Relaxed structures: AuBi3

In AuBi3, every Bi atom was replaced by Li, As, Sn or Sb. Each began in the structure of AuBi3, and the atoms and the lattice relaxed within its symmetry.

AuBi3 (P4/mmm), unstable to distortion according to a learned potential, relaxed in PBE (SIESTA):
{"group": "P4/mmm", "cell": {"a": 3.222, "c": 12.385}, "sites": [["Au", "1a", 0, 0, 0], ["Bi", "1b", 0, 0, 0.5], ["Bi", "2g", 0, 0, 0.2298]]}

AuLi3 (P4/mmm), unstable to distortion according to a learned potential, relaxed in PBEsol (GPAW):
{"group": "P4/mmm", "cell": {"a": 2.715, "c": 10.418}, "sites": [["Au", "1a", 0, 0, 0], ["Li", "1b", 0, 0, 0.5], ["Li", "2g", 0, 0, 0.2398]]}

AuLi3 (P4/mmm), unstable to distortion according to a learned potential, relaxed in PBE (SIESTA):
{"group": "P4/mmm", "cell": {"a": 2.746, "c": 10.46}, "sites": [["Au", "1a", 0, 0, 0], ["Li", "1b", 0, 0, 0.5], ["Li", "2g", 0, 0, 0.2403]]}

AuAs3 (P4/mmm), unstable to distortion according to a learned potential, relaxed in PBEsol (GPAW):
{"group": "P4/mmm", "cell": {"a": 2.712, "c": 10.648}, "sites": [["As", "1b", 0, 0, 0.5], ["As", "2g", 0, 0, 0.2445], ["Au", "1a", 0, 0, 0]]}

AuAs3 (P4/mmm), unstable to distortion according to a learned potential, relaxed in PBE (SIESTA):
{"group": "P4/mmm", "cell": {"a": 2.775, "c": 10.905}, "sites": [["As", "1b", 0, 0, 0.5], ["As", "2g", 0, 0, 0.2447], ["Au", "1a", 0, 0, 0]]}

AuSn3 (P4/mmm), relaxed in PBE (SIESTA):
{"group": "P4/mmm", "cell": {"a": 3.045, "c": 11.819}, "sites": [["Au", "1a", 0, 0, 0], ["Sn", "1b", 0, 0, 0.5], ["Sn", "2g", 0, 0, 0.2354]]}

AuSb3 (P4/mmm), unstable to distortion according to a learned potential, relaxed in PBEsol (GPAW):
{"group": "P4/mmm", "cell": {"a": 2.998, "c": 11.69}, "sites": [["Au", "1a", 0, 0, 0], ["Sb", "1b", 0, 0, 0.5], ["Sb", "2g", 0, 0, 0.2302]]}

AuSb3 (P4/mmm), unstable to distortion according to a learned potential, relaxed in PBE (SIESTA):
{"group": "P4/mmm", "cell": {"a": 3.079, "c": 11.938}, "sites": [["Au", "1a", 0, 0, 0], ["Sb", "1b", 0, 0, 0.5], ["Sb", "2g", 0, 0, 0.2317]]}

AuSb3 (P4/mmm), held on the lattice of AuBi3, relaxed in PBEsol (GPAW):
{"group": "P4/mmm", "cell": {"a": 3.153, "c": 12.128}, "sites": [["Au", "1a", 0, 0, 0], ["Sb", "1b", 0, 0, 0.5], ["Sb", "2g", 0, 0, 0.2244]]}

AuSb3 (P4/mmm), held on the lattice of AuBi3, relaxed in PBE (SIESTA):
{"group": "P4/mmm", "cell": {"a": 3.222, "c": 12.385}, "sites": [["Au", "1a", 0, 0, 0], ["Sb", "1b", 0, 0, 0.5], ["Sb", "2g", 0, 0, 0.227]]}
